Relaxed structures: LiFeCl4

In LiFeCl4, one Li atom in 5 was replaced by Zn, Cd or Pb. All runs used one cell of 30 atoms, in which the atoms and the lattice relaxed.

LiFeCl4 (I-4), spin-polarized, relaxed in r2SCAN (VASP):
{"group": "I-4", "cell": {"a": 5.529, "c": 10.356}, "sites": [["Cl", "8g", 0.231, 0.7311, 0.3715], ["Fe", "2c", 0, 0.5, 0.25], ["Li", "2a", 0, 0, 0]]}

LiFeCl4 (I-4), spin-polarized, relaxed in PBEsol (GPAW):
{"group": "I-4", "cell": {"a": 5.567, "c": 10.215}, "sites": [["Cl", "8g", 0.2272, 0.7319, 0.3721], ["Fe", "2c", 0, 0.5, 0.25], ["Li", "2a", 0, 0, 0]]}

Zn substituting for Li in LiFeCl4 (I-4), 1 in 5, spin-polarized, relaxed in r2SCAN (VASP):
{"group": "I-4", "cell": {"a": 12.281, "c": 10.427}, "sites": [["Cl", "8g", 0.0406, 0.1515, 0.6296], ["Cl", "8g", 0.0474, 0.6399, 0.3697], ["Cl", "8g", 0.0529, 0.6591, 0.8769], ["Cl", "8g", 0.059, 0.1425, 0.1219], ["Cl", "8g", 0.2397, 0.7555, 0.6326], ["Fe", "2c", 0, 0.5, 0.25], ["Fe", "8g", 0.0964, 0.796, 0.751], ["Li", "8g", 0.0993, 0.2972, 0.4989], ["Zn", "2a", 0, 0, 0]]}

Zn substituting for Li in LiFeCl4 (I-4), 1 in 5, spin-polarized, relaxed in PBEsol (GPAW):
{"group": "I-4", "cell": {"a": 12.349, "c": 10.271}, "sites": [["Cl", "8g", 0.0395, 0.1503, 0.6282], ["Cl", "8g", 0.0488, 0.6385, 0.3711], ["Cl", "8g", 0.0504, 0.6619, 0.8774], ["Cl", "8g", 0.0585, 0.1421, 0.1214], ["Cl", "8g", 0.2392, 0.7561, 0.6349], ["Fe", "2c", 0, 0.5, 0.25], ["Fe", "8g", 0.096, 0.7978, 0.7515], ["Li", "8g", 0.0992, 0.2987, 0.4996], ["Zn", "2a", 0, 0, 0]]}

Cd substituting for Li in LiFeCl4 (I-4), 1 in 5, spin-polarized, relaxed in r2SCAN (VASP):
{"group": "I-4", "cell": {"a": 12.327, "c": 10.539}, "sites": [["Cd", "2a", 0, 0, 0], ["Cl", "8g", 0.036, 0.1531, 0.6282], ["Cl", "8g", 0.045, 0.6394, 0.3698], ["Cl", "8g", 0.0559, 0.6598, 0.8731], ["Cl", "8g", 0.0633, 0.1543, 0.1345], ["Cl", "8g", 0.2428, 0.7502, 0.6242], ["Fe", "2c", 0, 0.5, 0.25], ["Fe", "8g", 0.1026, 0.7926, 0.7445], ["Li", "8g", 0.0997, 0.2972, 0.5001]]}

Cd substituting for Li in LiFeCl4 (I-4), 1 in 5, spin-polarized, relaxed in PBEsol (GPAW):
{"group": "I-4", "cell": {"a": 12.403, "c": 10.348}, "sites": [["Cd", "2a", 0, 0, 0], ["Cl", "8g", 0.0352, 0.1515, 0.6276], ["Cl", "8g", 0.0464, 0.6383, 0.3709], ["Cl", "8g", 0.0538, 0.6619, 0.8735], ["Cl", "8g", 0.0635, 0.1536, 0.1319], ["Cl", "8g", 0.2413, 0.7509, 0.6256], ["Fe", "2c", 0, 0.5, 0.25], ["Fe", "8g", 0.1018, 0.7944, 0.7455], ["Li", "8g", 0.0994, 0.2982, 0.5007]]}

Pb substituting for Li in LiFeCl4 (I-4), 1 in 5, spin-polarized, relaxed in r2SCAN (VASP):
{"group": "I-4", "cell": {"a": 12.395, "c": 10.749}, "sites": [["Cl", "8g", 0.0313, 0.1579, 0.6227], ["Cl", "8g", 0.0405, 0.6379, 0.3705], ["Cl", "8g", 0.058, 0.6636, 0.8673], ["Cl", "8g", 0.0675, 0.1662, 0.1557], ["Cl", "8g", 0.2424, 0.2539, 0.8873], ["Fe", "2c", 0, 0.5, 0.25], ["Fe", "8g", 0.1094, 0.7883, 0.7332], ["Li", "8g", 0.1026, 0.3008, 0.5015], ["Pb", "2a", 0, 0, 0]]}

Pb substituting for Li in LiFeCl4 (I-4), 1 in 5, spin-polarized, relaxed in PBEsol (GPAW):
{"group": "I-4", "cell": {"a": 12.542, "c": 10.465}, "sites": [["Cl", "8g", 0.0309, 0.1552, 0.6247], ["Cl", "8g", 0.0417, 0.6369, 0.3717], ["Cl", "8g", 0.0579, 0.6656, 0.8689], ["Cl", "8g", 0.0683, 0.1665, 0.1515], ["Cl", "8g", 0.2417, 0.7437, 0.6113], ["Fe", "2c", 0, 0.5, 0.25], ["Fe", "8g", 0.1084, 0.7908, 0.7351], ["Li", "8g", 0.1012, 0.2995, 0.5018], ["Pb", "2a", 0, 0, 0]]}
